Computed properties of SnGe3Si2Sb8 (Pm)

SnGe3Si2Sb8 was modelled from SnGe3Si2N8 (Pm; itself made from Si3N4 by substitution) by replacing N by Sb.

Structure relaxed by PBEsol in the program VASP. Relaxed separately: the machine-learned potential MACE-MPA-0.

Computing times, on virtual CPUs of a shared server
Method | k-points | One run
PBEsol (VASP) | 4×8×4 | 3.5 min on 6 CPUs
SCAN (VASP) | 4×8×4 | 3.3 min on 16 CPUs
MACE-MPA-0 | n/a | under 1 s on 1 CPU
One run is the wall time to compute the 14-atom cell from scratch, at fixed geometry with those k-points, plus any analysis of its bands, orbitals and charges, which differs between methods.

An atom moved by 2.2 Å as the cell relaxed, so its bonds may not be those that it was built with. A machine-learned potential finds that this structure, once disturbed, distorts and gains at least 36 meV per atom. The density of states is a broadened average over interpolated bands, and can be 20% or more from the value at the Fermi level itself.

data_SnGe3Si2Sb8
_symmetry_space_group_name_H-M 'Pm'
_symmetry_Int_Tables_number 6
_cell_length_a 10.667
_cell_length_b 3.977
_cell_length_c 10.899
_cell_angle_alpha 90
_cell_angle_beta 117.72
_cell_angle_gamma 90
loop_
_atom_site_label
_atom_site_fract_x
_atom_site_fract_y
_atom_site_fract_z
Sb1 0.371 0 0.6423
Sb2 0.6382 0.5 0.3296
Sb3 0.4094 0 0.0074
Sb4 0.009 0.5 0.8235
Sb5 0.1517 0.5 0.1884
Sb6 0.6504 0 0.6582
Sb7 0.6682 0.5 0.9511
Sb8 0.9633 0 0.3932
Si1 0.7654 0.5 0.5967
Si2 0.3717 0.5 0.1417
Ge1 0.8346 0 0.9338
Ge2 0.2035 0 0.369
Ge3 0.8182 0.5 0.2251
Sn1 0.1455 0 0.7399

Property | PBEsol | MACE-MPA-0
Formation energy (eV/atom) | 0.250 | 0.242
Volume per atom (Å³) | 29.24 | 31.23
Density of states within 0.4 eV of E_F (states/eV per atom) | 0.32 | n/a

It has no band gap in PBEsol.

At 0 K, MACE-MPA-0 finds it unstable, with imaginary vibration at the zone centre (down to 38i cm⁻¹). In PBEsol it is unstable against its elements.